Relaxed structures: C2HgN2Se2

Hydrostatic pressure was applied to C2HgN2Se2. The atoms and the lattice relaxed at each pressure.

C2HgN2Se2 (C2/m), relaxed in LDA (SIESTA):
{"group": "C2/m", "cell": {"a": 10.582, "b": 3.805, "c": 6.368, "beta": 91.66}, "sites": [["C", "4i", 0.2269, 0.5, 0.7796], ["Hg", "2a", 0, 0, 0], ["N", "4i", 0.1285, 0.5, 0.8697], ["Se", "4i", 0.1255, 0, 0.3551]]}

C2HgN2Se2 (C2/m), at 0.5 GPa, relaxed in HSE06+D3 (VASP):
{"group": "C2/m", "cell": {"a": 11.185, "b": 4.109, "c": 6.714, "beta": 95.16}, "sites": [["C", "4i", 0.2329, 0.5, 0.7815], ["Hg", "2a", 0, 0, 0], ["N", "4i", 0.1401, 0.5, 0.8473], ["Se", "4i", 0.1258, 0, 0.329]]}

C2HgN2Se2 (C2/m), at 0.5 GPa, relaxed in rev-vdW-DF2 (VASP):
{"group": "C2/m", "cell": {"a": 11.113, "b": 4.042, "c": 6.554, "beta": 94.55}, "sites": [["C", "4i", 0.2316, 0.5, 0.7787], ["Hg", "2a", 0, 0, 0], ["N", "4i", 0.1383, 0.5, 0.8521], ["Se", "4i", 0.1266, 0, 0.3424]]}

C2HgN2Se2 (C2/m), at 0.5 GPa, relaxed in r2SCAN+D3(BJ) (VASP):
{"group": "C2/m", "cell": {"a": 11.039, "b": 4.031, "c": 6.517, "beta": 94.23}, "sites": [["C", "4i", 0.232, 0.5, 0.7796], ["Hg", "2a", 0, 0, 0], ["N", "4i", 0.138, 0.5, 0.8522], ["Se", "4i", 0.1261, 0, 0.3402]]}

C2HgN2Se2 (C2/m), at 0.5 GPa, relaxed in LDA (SIESTA):
{"group": "C2/m", "cell": {"a": 10.566, "b": 3.777, "c": 6.319, "beta": 91.58}, "sites": [["C", "4i", 0.2275, 0.5, 0.7784], ["Hg", "2a", 0, 0, 0], ["N", "4i", 0.1291, 0.5, 0.87], ["Se", "4i", 0.1251, 0, 0.3581]]}

C2HgN2Se2 (C2/m), at 1 GPa, relaxed in HSE06+D3 (VASP):
{"group": "C2/m", "cell": {"a": 11.108, "b": 4.049, "c": 6.597, "beta": 94.47}, "sites": [["C", "4i", 0.2334, 0.5, 0.7794], ["Hg", "2a", 0, 0, 0], ["N", "4i", 0.1401, 0.5, 0.8483], ["Se", "4i", 0.1243, 0, 0.3347]]}

C2HgN2Se2 (C2/m), at 1 GPa, relaxed in rev-vdW-DF2 (VASP):
{"group": "C2/m", "cell": {"a": 11.061, "b": 3.989, "c": 6.472, "beta": 94.02}, "sites": [["C", "4i", 0.2325, 0.5, 0.7772], ["Hg", "2a", 0, 0, 0], ["N", "4i", 0.1389, 0.5, 0.8532], ["Se", "4i", 0.1251, 0, 0.3468]]}

C2HgN2Se2 (C2/m), at 1 GPa, relaxed in r2SCAN+D3(BJ) (VASP):
{"group": "C2/m", "cell": {"a": 10.999, "b": 3.985, "c": 6.44, "beta": 93.84}, "sites": [["C", "4i", 0.2327, 0.5, 0.7782], ["Hg", "2a", 0, 0, 0], ["N", "4i", 0.1385, 0.5, 0.853], ["Se", "4i", 0.1251, 0, 0.3442]]}

C2HgN2Se2 (C2/m), at 1 GPa, relaxed in LDA (SIESTA):
{"group": "C2/m", "cell": {"a": 10.549, "b": 3.751, "c": 6.272, "beta": 91.52}, "sites": [["C", "4i", 0.2279, 0.5, 0.7775], ["Hg", "2a", 0, 0, 0], ["N", "4i", 0.1295, 0.5, 0.8704], ["Se", "4i", 0.1249, 0, 0.3609]]}

C2HgN2Se2 (C2/m), at 2 GPa, relaxed in HSE06+D3 (VASP):
{"group": "C2/m", "cell": {"a": 11.008, "b": 3.955, "c": 6.446, "beta": 93.68}, "sites": [["C", "4i", 0.2343, 0.5, 0.7766], ["Hg", "2a", 0, 0, 0], ["N", "4i", 0.1404, 0.5, 0.8499], ["Se", "4i", 0.1225, 0, 0.3427]]}

C2HgN2Se2 (C2/m), at 2 GPa, relaxed in rev-vdW-DF2 (VASP):
{"group": "C2/m", "cell": {"a": 10.981, "b": 3.905, "c": 6.349, "beta": 93.39}, "sites": [["C", "4i", 0.2335, 0.5, 0.7754], ["Hg", "2a", 0, 0, 0], ["N", "4i", 0.1395, 0.5, 0.8555], ["Se", "4i", 0.1236, 0, 0.3536]]}

C2HgN2Se2 (C2/m), at 2 GPa, relaxed in r2SCAN+D3(BJ) (VASP):
{"group": "C2/m", "cell": {"a": 10.941, "b": 3.908, "c": 6.327, "beta": 93.37}, "sites": [["C", "4i", 0.2337, 0.5, 0.7762], ["Hg", "2a", 0, 0, 0], ["N", "4i", 0.1392, 0.5, 0.8543], ["Se", "4i", 0.1238, 0, 0.3504]]}

C2HgN2Se2 (C2/m), at 2 GPa, relaxed in LDA (SIESTA):
{"group": "C2/m", "cell": {"a": 10.525, "b": 3.705, "c": 6.197, "beta": 91.43}, "sites": [["C", "4i", 0.2288, 0.5, 0.776], ["Hg", "2a", 0, 0, 0], ["N", "4i", 0.1306, 0.5, 0.8712], ["Se", "4i", 0.1244, 0, 0.3656]]}
